Relaxed structures: Y2Si2O7

In Y2Si2O7, every Y atom was replaced by Al or In. Each began in the structure of Y2Si2O7, and the atoms and the lattice relaxed within its symmetry.

Y2Si2O7 (P21/m), relaxed in r2SCAN (VASP):
{"group": "P2_1/m", "cell": {"a": 5.042, "b": 8.073, "c": 7.343, "beta": 108.87}, "sites": [["O", "2e", 0.0108, 0.25, 0.6645], ["O", "2e", 0.0712, 0.25, 0.3124], ["O", "2e", 0.4274, 0.75, 0.1856], ["O", "4f", 0.2175, 0.0846, 0.9664], ["O", "4f", 0.3306, 0.5803, 0.5935], ["Si", "2e", 0.1531, 0.75, 0.5733], ["Si", "2e", 0.2873, 0.25, 0.8674], ["Y", "4f", 0.2297, 0.5079, 0.252]]}

Al2Si2O7 (P21/m), relaxed in PBEsol (VASP):
{"group": "P2_1/m", "cell": {"a": 4.665, "b": 6.923, "c": 7.323, "beta": 107.28}, "sites": [["Al", "4f", 0.0454, 0.0135, 0.8206], ["O", "2e", 0.1892, 0.75, 0.2639], ["O", "2e", 0.2018, 0.75, 0.832], ["O", "2e", 0.3834, 0.25, 0.3933], ["O", "4f", 0.2457, 0.0717, 0.0701], ["O", "4f", 0.279, 0.0593, 0.6748], ["Si", "2e", 0.4417, 0.25, 0.6266], ["Si", "2e", 0.4591, 0.25, 0.1898]]}

In2Si2O7 (P21/m), unstable to distortion according to a learned potential, relaxed in r2SCAN (VASP):
{"group": "P2_1/m", "cell": {"a": 4.949, "b": 7.705, "c": 7.232, "beta": 109.73}, "sites": [["In", "4f", 0.2313, 0.5031, 0.2444], ["O", "2e", 0.0222, 0.25, 0.6538], ["O", "2e", 0.0583, 0.25, 0.2943], ["O", "2e", 0.4048, 0.75, 0.1811], ["O", "4f", 0.2157, 0.0757, 0.9576], ["O", "4f", 0.3393, 0.5719, 0.5966], ["Si", "2e", 0.1609, 0.75, 0.5813], ["Si", "2e", 0.2937, 0.25, 0.861]]}

In2Si2O7 (P21/m), unstable to distortion according to a learned potential, relaxed in PBEsol (VASP):
{"group": "P2_1/m", "cell": {"a": 4.956, "b": 7.691, "c": 7.247, "beta": 109.77}, "sites": [["In", "4f", 0.2305, 0.5033, 0.2442], ["O", "2e", 0.02, 0.25, 0.6538], ["O", "2e", 0.0581, 0.25, 0.293], ["O", "2e", 0.4027, 0.75, 0.1805], ["O", "4f", 0.2155, 0.0738, 0.9572], ["O", "4f", 0.3398, 0.5698, 0.597], ["Si", "2e", 0.1625, 0.75, 0.5825], ["Si", "2e", 0.2942, 0.25, 0.8611]]}

In2Si2O7 (P21/m), held on the lattice of Y2Si2O7, relaxed in r2SCAN (VASP):
{"group": "P2_1/m", "cell": {"a": 5.042, "b": 8.073, "c": 7.343, "beta": 108.87}, "sites": [["In", "4f", 0.2381, 0.0016, 0.2331], ["O", "2e", 0.0047, 0.25, 0.6401], ["O", "2e", 0.0509, 0.25, 0.2891], ["O", "2e", 0.4248, 0.75, 0.1858], ["O", "4f", 0.191, 0.0827, 0.9424], ["O", "4f", 0.355, 0.58, 0.6111], ["Si", "2e", 0.1743, 0.75, 0.5916], ["Si", "2e", 0.2674, 0.25, 0.8423]]}

In2Si2O7 (P21/m), held on the lattice of Y2Si2O7, relaxed in PBEsol (VASP):
{"group": "P2_1/m", "cell": {"a": 5.036, "b": 8.034, "c": 7.33, "beta": 109.09}, "sites": [["In", "4f", 0.2366, 0.5, 0.236], ["O", "2e", 0.0054, 0.25, 0.6436], ["O", "2e", 0.0519, 0.25, 0.2893], ["O", "2e", 0.4196, 0.75, 0.1844], ["O", "4f", 0.1955, 0.0802, 0.9455], ["O", "4f", 0.3527, 0.5773, 0.6071], ["Si", "2e", 0.1734, 0.75, 0.5902], ["Si", "2e", 0.2726, 0.25, 0.8467]]}
